Trigonal Tb2Tl2V2O7 from first principles

The starting structure is that of Tl4V2O7 (P-3m1), with the Tl on one of its sites replaced by Tb.

Method
VASP relaxed the atoms and the lattice in PBE+U, with PBE PAW potentials (O, V_pv, Tb_3, Tl_d), a 520 eV cutoff, Gaussian smearing of 0.05 eV, U = 3.25 eV on V d and 4×3×2 k-points along the computed cell's own vectors. r2SCAN was run once at that geometry, with no U, from the same starting spins. The spins are collinear and spin–orbit coupling is left out, so no moment has an orbital part. An atom's moment is the part within a sphere round it, so the atoms' moments needn't add up to the cell's. In a test, such moments on V to Ni lay typically 0.2 to 0.4 μB from measured ordered moments. In a test, a search of spin orders like the one below ended with antiparallel spins for three in four known antiferromagnets, and with parallel ones for seven in eight ferromagnets.

Computing times, on virtual CPUs of a shared Intel Xeon server
Method | k-points | Work | Runs | Total CPU time
PBE+U (VASP) | 4×3×2 | 1 cell of 26 atoms, relaxed | 10 | 4.6 h
r2SCAN (VASP) | 4×3×2 | 1 cell of 26 atoms, fixed geometry | 1 | 78 min
A total includes any relaxation, mostly from another method's geometry, and further runs for band edges, spin states, other properties or references, whose cells and meshes can differ.

A machine-learned potential finds that the relaxed structure, once disturbed, distorts and gains about 221 meV per atom or more. The 4f electrons of Tb are frozen in the core, as in Tb³⁺, so no computed moment includes theirs. By Hund's rules the free ion has 9 μB, from spin and orbit together, and a crystal's field can lower that. The PBE+U formation energy is against the pure elements, each relaxed by the same method but with no U on V. It includes the fitted corrections of Wang et al. (2021) that the Materials Project uses: −0.687 eV for each O and −1.700 eV for each V. In a test on known compounds, such values lay typically 0.05 eV per atom from measured enthalpies, and over 0.18 in one case of ten. It doesn't show whether the crystal is stable against other compounds.

Results
Net spin moment of the 26-atom cell, without the 4f electrons of Tb: PBE+U gives 0.00 μB, r2SCAN gives 0.00 μB
Formation energy: PBE+U gives −2.349 eV/atom
Volume: PBE+U gives 17.20 Å³ per atom

In PBE+U the state given has antiparallel spins that cancel, and a gap at the computed k-points. Its spins started with sizes of 3 μB on V. The cell was doubled to hold this order. The crystal was first relaxed from a start with parallel spins, and two other patterns of signs were then tried at that geometry. The lower lay 13 meV per atom of V below the first state, so it was relaxed in its turn and is the one given. The first had parallel spins, with a net moment of 8.00 μB for this cell. An order that wasn't tried may lie lower. The relaxation kept the symmetry of the atoms and their starting spins. Any distortions of under 0.02 Å were then averaged out.

Structure
The crystal is trigonal (P-3m1). Its 26-atom cell in POSCAR format:
Tb2Tl2V2O7
1.0
-5.921 0 0
0 0 -7.3652
0 -10.2554 0
O V Tb Tl
14 4 4 4
Direct
0.2648 0.8414 0.9117
0.5 0.8414 0.6766
0.7352 0.8414 0.9117
0.7648 0.1586 0.5883
0 0.1586 0.8234
0.2352 0.1586 0.5883
0 0.5 0
0.7648 0.8414 0.4117
0 0.8414 0.1766
0.2352 0.8414 0.4117
0.2648 0.1586 0.0883
0.5 0.1586 0.3234
0.7352 0.1586 0.0883
0.5 0.5 0.5
0 0.2452 0
0 0.7548 0
0.5 0.2452 0.5
0.5 0.7548 0.5
0 0.9641 0.6667
0.5 0.0359 0.8333
0.5 0.9641 0.1667
0 0.0359 0.3333
0.5 0.5786 0.8333
0 0.4214 0.6667
0 0.5786 0.3333
0.5 0.4214 0.1667

Spin moments in μB, without the 4f electrons of Tb, in the same order of atoms:
PBE+U: 0.00 −0.01 0.00 0.00 −0.01 0.00 0.00 0.00 0.01 0.00 0.00 0.01 0.00 0.00 1.82 −1.82 −1.82 1.82 −0.01 −0.01 0.01 0.01 0.00 0.00 0.00 0.00
r2SCAN: 0.00 0.00 0.00 0.00 0.00 0.00 0.00 0.00 0.00 0.00 0.00 0.00 0.00 0.00 1.72 −1.72 −1.72 1.72 −0.01 −0.01 0.01 0.01 0.00 0.00 0.00 0.00